Relaxed structures: Zn4Si3GeN8

Hydrostatic pressure was applied to Zn4Si3GeN8. The atoms and the lattice relaxed at each pressure.

Zn4Si3GeN8 (P1), at 1.5 GPa, relaxed in r2SCAN:
16
Lattice="5.2733 -0.0057 -0.001 -0.0068 6.2818 0.0039 -0.001 0.0031 5.0505" pbc="T T T"
Zn 0.449 0.784 0.006
Ge 0.384 3.932 0.011
N 2.91 5.666 1.741
N 0.292 3.777 1.855
N 0.57 0.962 2.034
N 3.204 2.172 2.037
Si 2.243 0.784 2.521
Si 4.877 2.331 2.535
Zn 2.219 3.916 2.524
Zn 4.806 5.522 2.524
N 2.318 0.615 4.262
N 4.936 2.443 4.268
N 4.674 5.408 4.549
N 2.155 4.079 4.554
Zn 3.073 2.329 5.051
Si 3.012 5.517 5.051

Zn4Si3GeN8 (P1), at 1.5 GPa, relaxed in PBEsol:
16
Lattice="5.274 -0.006 -0.0013 -0.0072 6.2637 0.0039 -0.0013 0.0031 5.0522" pbc="T T T"
Zn 0.452 0.783 0.01
Zn 3.076 2.317 0.004
Ge 0.388 3.921 0.011
N 2.916 5.64 1.747
N 0.299 3.776 1.861
N 0.563 0.95 2.027
N 3.198 2.174 2.03
Si 2.24 0.782 2.521
Si 4.874 2.324 2.534
Zn 2.217 3.904 2.528
Zn 4.803 5.505 2.527
N 2.312 0.622 4.268
N 4.929 2.427 4.274
N 2.161 4.058 4.547
N 4.68 5.401 4.542
Si 3.015 5.501 5.052

Zn4Si3GeN8 (P1), at 3 GPa, relaxed in r2SCAN:
16
Lattice="5.2608 -0.0058 -0.0011 -0.007 6.2669 0.0039 -0.001 0.0031 5.0395" pbc="T T T"
Zn 0.448 0.783 0.007
Zn 3.066 2.32 0.001
Ge 0.384 3.922 0.011
N 2.903 5.652 1.737
N 0.293 3.77 1.851
N 0.567 0.959 2.029
N 3.195 2.168 2.032
Si 2.237 0.782 2.515
Si 4.865 2.325 2.529
Zn 2.215 3.906 2.518
Zn 4.795 5.509 2.518
N 2.312 0.614 4.253
N 4.923 2.436 4.259
N 2.151 4.068 4.543
N 4.664 5.396 4.538
Si 3.006 5.504 5.04

Zn4Si3GeN8 (P1), at 3 GPa, relaxed in PBEsol:
16
Lattice="5.2612 -0.0062 -0.0013 -0.0074 6.2484 0.004 -0.0013 0.0032 5.041" pbc="T T T"
Zn 0.45 0.781 0.011
Zn 3.068 2.311 0.004
Ge 0.387 3.911 0.011
N 2.91 5.625 1.743
N 0.299 3.768 1.857
N 0.56 0.947 2.021
N 3.188 2.17 2.024
Si 2.234 0.78 2.516
Si 4.862 2.319 2.528
Zn 2.213 3.894 2.523
Zn 4.792 5.492 2.522
N 2.306 0.621 4.26
N 4.916 2.42 4.265
N 2.157 4.047 4.536
N 4.669 5.389 4.531
Si 3.009 5.487 5.041

Zn4Si3GeN8 (P1), at 6 GPa, relaxed in r2SCAN:
16
Lattice="5.2369 -0.0061 -0.0011 -0.0073 6.2386 0.004 -0.001 0.0032 5.0184" pbc="T T T"
Zn 0.445 0.779 0.008
Zn 3.05 2.308 0.002
Ge 0.383 3.905 0.011
N 2.891 5.624 1.732
N 0.293 3.755 1.845
N 0.562 0.953 2.018
N 3.178 2.16 2.021
Si 2.225 0.778 2.505
Si 4.841 2.315 2.518
Zn 2.207 3.888 2.508
Zn 4.774 5.485 2.508
N 2.3 0.613 4.236
N 4.898 2.423 4.243
N 2.144 4.047 4.522
N 4.645 5.374 4.517
Si 2.993 5.479 5.019

Zn4Si3GeN8 (P1), at 6 GPa, relaxed in PBEsol:
16
Lattice="5.2365 -0.0064 -0.0014 -0.0077 6.2188 0.0041 -0.0013 0.0033 5.0195" pbc="T T T"
Zn 0.448 0.778 0.012
Zn 3.051 2.3 0.006
Ge 0.387 3.893 0.011
N 2.897 5.596 1.737
N 0.299 3.753 1.851
N 0.555 0.941 2.011
N 3.171 2.162 2.013
Si 2.222 0.775 2.505
Si 4.837 2.308 2.517
Zn 2.204 3.875 2.512
Zn 4.77 5.467 2.511
N 2.293 0.62 4.242
N 4.891 2.407 4.248
N 2.149 4.025 4.515
N 4.65 5.365 4.509
Si 2.995 5.461 5.02
